Crystal record: BaZrAsPO8 (Cm)

This crystal was built from BaZrAs2O8 (C2/m) by replacing 50% of the As by P in an ordered pattern.

How was it computed?
HSE06: hybrid DFT (our DFT code), gave the structure
r2SCAN: meta-GGA DFT (our DFT code), relaxed for itself
MACE-MPA-0: machine-learned potential, relaxed for itself

Computing times, on virtual CPUs of a shared AMD EPYC server
Method | k-points | One run
HSE06 (our DFT code) | 6×6×4 | 92 s on 4 CPUs
r2SCAN (our DFT code) | 6×6×4 | 2 min on 1 CPU
r2SCAN+rVV10 (VASP) | 6×6×4 | not given
DD-PBE0 (our DFT code) | 3×3×2 | 61 s on 1 CPU
MACE-MPA-0 | n/a | under 1 s on 1 CPU
One run is the wall time to compute the 12-atom cell from scratch, at fixed geometry with those k-points, plus any analysis of its bands, orbitals and charges, which differs between methods. One run of DD-PBE0 (our DFT code) leaves out the run for its permittivity.

The formation energy's elemental references include orthorhombic P.

Where are the atoms?
data_BaZrAsPO8
_symmetry_space_group_name_H-M 'Cm'
_symmetry_Int_Tables_number 8
_cell_length_a 8.68
_cell_length_b 5.454
_cell_length_c 7.966
_cell_angle_alpha 90
_cell_angle_beta 92.56
_cell_angle_gamma 90
loop_
_atom_site_label
_atom_site_fract_x
_atom_site_fract_y
_atom_site_fract_z
O1 0.223 0 0.5943
O2 0.7728 0 0.4377
O3 0.3171 0 0.9006
O4 0.7019 0 0.0873
O5 0.0293 0.2482 0.3062
O6 0.4603 0.2308 0.6852
P1 0.3622 0 0.7202
As1 0.6394 0 0.28
Zr1 0.0005 0 0.5037
Ba1 0.0039 0 0.9935

Ba has 6 O at 2.76 to 2.87 Å; Zr has 6 O at 2.02 to 2.10 Å; As has 4 O at 1.65 to 1.69 Å.

What does the calculation predict?
Band gap (eV): HSE06 gives 6.05, r2SCAN gives 4.76
Formation energy (eV/atom): HSE06 gives −2.642, r2SCAN gives −2.736, MACE-MPA-0 gives −2.670
Volume per atom (Å³): HSE06 gives 15.70, r2SCAN gives 15.51, MACE-MPA-0 gives 16.31

The hybrid DD-PBE0 in our DFT code disagrees on the band gap, giving 7.76 eV.

What is known of its stability?
At 0 K, HSE06 finds no imaginary vibration at the zone centre, though PBEsol in our DFT code finds it unstable, with imaginary vibration at the zone centre (down to 26i cm⁻¹).